NbTi3C2N2 (I4/mmm)

This crystal was derived from HfTi3C2N2 (I4/mmm; itself made from TiN by substitution) by replacing Hf by Nb.

How was it computed?
We optimised the atoms and lattice with plane-wave r2SCAN, keeping the symmetry. For comparison we relaxed it with the hybrid HSE06 and PBEsol.

Computing times, on virtual CPUs of a shared AMD EPYC server
Method | k-points | One run
r2SCAN | 11×11×11 | 50 s on 1 CPU
PBEsol | 11×11×11 | 29 s on 1 CPU
r2SCAN+D3(BJ) | 11×11×11 | 37 s on 1 CPU
HSE06 | 9×9×9 | 46 s on 6 CPUs
HISS | 9×9×9 | 41 s on 6 CPUs
One run is the wall time to compute the 8-atom cell from scratch, at fixed geometry with those k-points, plus any analysis of its bands, orbitals and charges, which differs between methods.

The formation energy's elemental references include diamond-cubic C. The resistivity is only the part that phonons cause in a perfect, ordered crystal, by the Boltzmann equation with harmonic phonons and no thermal expansion. In tests, half of 74 compounds measured 1.1 to 2 times r2SCAN's value, or 1.2 to 2.1 times PBEsol's, in part from their defects. A quarter measured more, carbides often several times as much, and a few about a third less than was computed. The mean over directions is the inverse of the mean conductivity, and is near a polycrystal's value. HSE06 tends to make a metal's bands too wide and its moments too large, so a GGA is often nearer to measurement.

What does the calculation predict?
Formation energy (eV/atom): r2SCAN gives −1.408, HSE06 gives −1.351, PBEsol gives −1.351
Volume per atom (Å³): r2SCAN gives 10.12, HSE06 gives 9.93, PBEsol gives 9.91
Resistivity from phonons at 300 K (mean over directions), in μΩ cm: r2SCAN gives 24.3, PBEsol gives 19.9
Bulk modulus (GPa): PBEsol gives 298

It has no band gap in r2SCAN, and the states at the Fermi level are mainly Ti d. It has none in HSE06 or HISS either. The tight-binding model GFN1-xTB disagrees on the volume per atom, giving 9.05 Å³.

What is known of its stability?
At 0 K, r2SCAN finds no imaginary vibration in a supercell of 512 atoms.

Where are the atoms?
Tetragonal, I4/mmm (No. 139), with a = 4.331 Å, c = 8.629 Å
C 4c (0, 1/2, 0)
N 4e (0, 0, 0.255)
Ti 4d (0, 1/2, 1/4), 2b (0, 0, 1/2)
Nb 2a (0, 0, 0)